Relaxed structures: Pu

In pure Pu, every Pu atom was replaced by Li, Mo, W or Pb. Each began in the structure of Pu, and the atoms and the lattice relaxed within its symmetry.

Pu (I4/mmm), spin-polarized, relaxed in PBEsol (doubtful):
{"group": "I4/mmm", "cell": {"a": 2.833, "c": 4.895}, "sites": [["Pu", "2a", 0, 0, 0]]}

Li (I4/mmm), relaxed in PBEsol:
{"group": "I4/mmm", "cell": {"a": 2.996, "c": 4.502}, "sites": [["Li", "2a", 0, 0, 0]]}

Li (I4/mmm), relaxed in LDA:
{"group": "I4/mmm", "cell": {"a": 2.938, "c": 4.395}, "sites": [["Li", "2a", 0, 0, 0]]}

Li (I4/mmm), relaxed in r2SCAN:
{"group": "I4/mmm", "cell": {"a": 3.031, "c": 4.569}, "sites": [["Li", "2a", 0, 0, 0]]}

Li (I4/mmm), relaxed in HSEsol:
{"group": "I4/mmm", "cell": {"a": 3.029, "c": 4.499}, "sites": [["Li", "2a", 0, 0, 0]]}

Li (I4/mmm), relaxed in HSE06:
{"group": "I4/mmm", "cell": {"a": 3.03, "c": 4.501}, "sites": [["Li", "2a", 0, 0, 0]]}

Mo (I4/mmm), unstable to distortion according to a learned potential, relaxed in PBEsol:
{"group": "I4/mmm", "cell": {"a": 2.61, "c": 4.597}, "sites": [["Mo", "2a", 0, 0, 0]]}

Mo (I4/mmm), unstable to distortion according to a learned potential, relaxed in r2SCAN:
{"group": "I4/mmm", "cell": {"a": 2.617, "c": 4.674}, "sites": [["Mo", "2a", 0, 0, 0]]}

Mo (I4/mmm), unstable to distortion according to a learned potential, relaxed in HSEsol:
{"group": "I4/mmm", "cell": {"a": 2.576, "c": 4.649}, "sites": [["Mo", "2a", 0, 0, 0]]}

Mo (I4/mmm), unstable to distortion according to a learned potential, relaxed in HSE06:
{"group": "I4/mmm", "cell": {"a": 2.593, "c": 4.676}, "sites": [["Mo", "2a", 0, 0, 0]]}

W (I4/mmm), unstable to distortion according to a learned potential, relaxed in PBEsol:
{"group": "I4/mmm", "cell": {"a": 2.664, "c": 4.516}, "sites": [["W", "2a", 0, 0, 0]]}

W (I4/mmm), unstable to distortion according to a learned potential, relaxed in LDA:
{"group": "I4/mmm", "cell": {"a": 2.646, "c": 4.497}, "sites": [["W", "2a", 0, 0, 0]]}

W (I4/mmm), unstable to distortion according to a learned potential, relaxed in r2SCAN:
{"group": "I4/mmm", "cell": {"a": 2.667, "c": 4.573}, "sites": [["W", "2a", 0, 0, 0]]}

W (I4/mmm), unstable to distortion according to a learned potential, relaxed in HSEsol:
{"group": "I4/mmm", "cell": {"a": 2.645, "c": 4.547}, "sites": [["W", "2a", 0, 0, 0]]}

W (I4/mmm), unstable to distortion according to a learned potential, relaxed in HSE06:
{"group": "I4/mmm", "cell": {"a": 2.66, "c": 4.571}, "sites": [["W", "2a", 0, 0, 0]]}

Pb (I4/mmm), relaxed in PBEsol (doubtful):
{"group": "I4/mmm", "cell": {"a": 3.517, "c": 4.853}, "sites": [["Pb", "2a", 0, 0, 0]]}

Pb (I4/mmm), relaxed in LDA:
{"group": "I4/mmm", "cell": {"a": 3.476, "c": 4.806}, "sites": [["Pb", "2a", 0, 0, 0]]}

Pb (I4/mmm), relaxed in HSE06:
{"group": "I4/mmm", "cell": {"a": 3.485, "c": 5.087}, "sites": [["Pb", "2a", 0, 0, 0]]}
